Relaxed structures: MgGeP2

In MgGeP2, one Ge atom in 8 was replaced by Al, Si or Ga. All runs used one cell of 32 atoms, in which the atoms and the lattice relaxed.

Al substituting for Ge in MgGeP2 (Pna21), 1 in 8, relaxed in r2SCAN:
32
Lattice="-6.7063 -0.0077 -6.4957 6.7242 0.0079 -6.5145 -0.0003 -8.1202 -6.5049" pbc="T T T"
P 0.397 -7.223 -17.106
Mg -0.559 -5.073 -16.21
P -3.992 -6.973 -13.684
P 2.721 -6.975 -13.671
P -0.628 -5.183 -13.665
Ge -2.857 -5.099 -12.965
Ge 3.85 -5.043 -12.974
Mg 0.575 -3.059 -12.96
Ge 0.495 -7.1 -12.945
P 0.408 -7.22 -10.608
P -2.946 -4.986 -10.615
P 3.769 -4.966 -10.627
P 0.669 -2.928 -10.415
P -2.673 -1.14 -10.427
Mg -3.972 -7.13 -9.705
Mg 2.789 -7.129 -9.706
Mg -0.583 -5.049 -9.696
Ge -3.826 -3.04 -9.705
Ge 2.895 -3.028 -9.705
Ge -0.454 -1.011 -9.665
P -3.79 -3.12 -7.362
P 2.967 -3.134 -7.364
P 6.342 -0.932 -7.411
P -0.391 -0.928 -7.331
P -0.683 -5.172 -7.181
Al 0.468 -7.097 -6.453
Mg 0.587 -3.101 -6.487
Mg -2.775 -0.961 -6.475
Mg 3.998 -0.982 -6.483
P 0.663 -2.953 -3.95
P -2.705 -1.128 -3.93
Ge -0.48 -1.055 -3.201

Al substituting for Ge in MgGeP2 (Pna21), 1 in 8, relaxed in PBE:
32
Lattice="-6.7654 -0.0082 -6.5403 6.7854 0.0082 -6.5613 0.0003 -8.1704 -6.5508" pbc="T T T"
P 0.406 -7.259 -17.23
Mg -0.565 -5.105 -16.323
P -4.032 -7.026 -13.781
P 2.752 -7.028 -13.773
P -0.63 -5.208 -13.766
Ge -2.882 -5.134 -13.056
Ge 3.893 -5.077 -13.067
Mg 0.587 -3.08 -13.053
Ge 0.505 -7.143 -13.037
P 0.418 -7.255 -10.676
P -2.967 -5.026 -10.683
P 3.81 -5.006 -10.696
P 0.672 -2.954 -10.495
P -2.7 -1.138 -10.506
Mg -4.014 -7.175 -9.772
Mg 2.81 -7.174 -9.772
Mg -0.591 -5.078 -9.762
Ge -3.862 -3.059 -9.773
Ge 2.92 -3.046 -9.775
Ge -0.459 -1.017 -9.737
P 6.399 -0.939 -7.454
P -3.826 -3.133 -7.406
P 2.99 -3.145 -7.41
P -0.398 -0.941 -7.378
P -0.678 -5.202 -7.233
Al 0.475 -7.141 -6.5
Mg 0.598 -3.122 -6.533
Mg -2.795 -0.966 -6.522
Mg 4.042 -0.988 -6.53
P 0.664 -2.978 -3.982
P -2.733 -1.125 -3.962
Ge -0.486 -1.06 -3.221

Si substituting for Ge in MgGeP2 (Pna21), 1 in 8, relaxed in r2SCAN:
32
Lattice="-6.7204 -0.0019 -6.4595 6.7259 0.0051 -6.4653 -0.0014 -8.0964 -6.4604" pbc="T T T"
P 0.396 -7.191 -17.068
Mg -0.583 -5.04 -16.137
P -4.092 -6.961 -13.56
P 2.7 -6.971 -13.6
P -0.674 -5.18 -13.596
Ge 0.484 -7.071 -12.877
Ge -2.891 -5.074 -12.867
Ge 3.86 -5.083 -12.871
Mg 0.596 -3.065 -12.895
P 0.408 -7.179 -10.543
P -2.945 -4.958 -10.529
P 3.769 -4.962 -10.535
P 0.666 -2.928 -10.355
P -2.7 -1.121 -10.352
Mg -3.977 -7.108 -9.677
Ge -0.478 -1.022 -9.656
Mg 2.759 -7.109 -9.641
Mg -0.585 -5.036 -9.633
Ge -3.84 -3.024 -9.634
Ge 2.886 -3.018 -9.643
P -3.757 -3.146 -7.298
P 2.967 -3.122 -7.305
P -0.412 -0.908 -7.317
P 6.364 -0.861 -7.288
P -0.627 -5.225 -7.091
Si 0.476 -7.075 -6.41
Mg 0.598 -3.065 -6.431
Mg -2.78 -0.97 -6.433
Mg 3.983 -0.971 -6.431
P 0.661 -2.915 -3.884
P -2.693 -1.121 -3.888
Ge -0.476 -1.01 -3.167

Si substituting for Ge in MgGeP2 (Pna21), 1 in 8, relaxed in PBE:
32
Lattice="-6.7807 -0.002 -6.5052 6.7866 0.0053 -6.5114 -0.0014 -8.1459 -6.5062" pbc="T T T"
P 0.404 -7.227 -17.191
Mg -0.592 -5.071 -16.254
P -4.133 -7.012 -13.657
P 2.729 -7.023 -13.704
P -0.677 -5.203 -13.699
Ge 0.491 -7.114 -12.971
Ge -2.916 -5.106 -12.959
Ge 3.899 -5.118 -12.964
Mg 0.606 -3.086 -12.987
P 0.417 -7.214 -10.613
P -2.965 -4.995 -10.597
P 3.807 -5.001 -10.603
P 0.668 -2.955 -10.433
P -2.73 -1.119 -10.43
Mg -4.019 -7.151 -9.749
Mg 2.778 -7.153 -9.705
Mg -0.594 -5.066 -9.698
Ge -3.877 -3.042 -9.703
Ge 2.91 -3.035 -9.713
Ge -0.485 -1.029 -9.728
P 2.991 -3.131 -7.351
P -0.423 -0.921 -7.365
P -3.794 -3.16 -7.343
P 6.423 -0.869 -7.332
P -0.624 -5.255 -7.142
Si 0.482 -7.118 -6.456
Mg 0.609 -3.084 -6.477
Mg -2.803 -0.975 -6.479
Mg 4.027 -0.974 -6.477
P 0.662 -2.941 -3.916
P -2.721 -1.119 -3.919
Ge -0.481 -1.015 -3.189

Ga substituting for Ge in MgGeP2 (Pna21), 1 in 8, relaxed in r2SCAN:
32
Lattice="-6.7055 -0.0072 -6.4948 6.7237 0.0068 -6.514 0.0008 -8.1175 -6.5046" pbc="T T T"
P 0.404 -7.211 -17.104
Mg -0.561 -5.065 -16.208
P -3.992 -6.98 -13.683
P 2.719 -6.976 -13.67
P -0.632 -5.184 -13.664
Ge -2.862 -5.101 -12.963
Ge 3.855 -5.05 -12.971
Mg 0.583 -3.062 -12.961
Ge 0.495 -7.099 -12.944
P 0.409 -7.214 -10.607
P -2.948 -4.984 -10.615
P 3.77 -4.966 -10.626
P 0.669 -2.924 -10.418
P -2.673 -1.137 -10.427
Mg -3.964 -7.129 -9.702
Mg 2.788 -7.125 -9.709
Mg -0.584 -5.046 -9.702
Ge -3.824 -3.038 -9.705
Ge 2.893 -3.028 -9.705
Ge -0.453 -1.006 -9.673
P -3.781 -3.123 -7.362
P 2.964 -3.137 -7.364
P 6.336 -0.931 -7.402
P -0.392 -0.926 -7.336
P -0.678 -5.173 -7.185
Mg 0.586 -3.097 -6.482
Mg -2.77 -0.967 -6.469
Mg 3.99 -0.985 -6.481
Ga 0.469 -7.097 -6.448
P 0.664 -2.947 -3.946
P -2.702 -1.129 -3.925
Ge -0.477 -1.049 -3.196

Ga substituting for Ge in MgGeP2 (Pna21), 1 in 8, relaxed in PBE:
32
Lattice="-6.7677 -0.0075 -6.5418 6.7876 0.007 -6.5627 0.0013 -8.169 -6.5526" pbc="T T T"
P 0.415 -7.247 -17.227
Mg -0.568 -5.096 -16.324
P -4.026 -7.036 -13.789
P 2.752 -7.029 -13.774
P -0.633 -5.208 -13.767
Ge -2.886 -5.136 -13.06
Ge 3.897 -5.082 -13.068
Mg 0.595 -3.081 -13.058
Ge 0.505 -7.143 -13.039
P 0.419 -7.251 -10.678
P -2.972 -5.025 -10.688
P 3.813 -5.005 -10.699
P 0.673 -2.95 -10.5
P -2.7 -1.136 -10.509
Mg -4.006 -7.176 -9.77
Mg 2.811 -7.171 -9.781
Mg -0.595 -5.075 -9.775
Ge -3.861 -3.057 -9.777
Ge 2.919 -3.047 -9.779
Ge -0.458 -1.012 -9.746
P 6.39 -0.943 -7.45
P 2.986 -3.151 -7.414
P -3.82 -3.135 -7.41
P -0.398 -0.939 -7.385
P -0.678 -5.199 -7.243
Ga 0.477 -7.141 -6.497
Mg 0.596 -3.118 -6.53
Mg -2.789 -0.973 -6.517
Mg 4.032 -0.994 -6.53
P 0.665 -2.974 -3.979
P -2.732 -1.126 -3.959
Ge -0.484 -1.056 -3.219
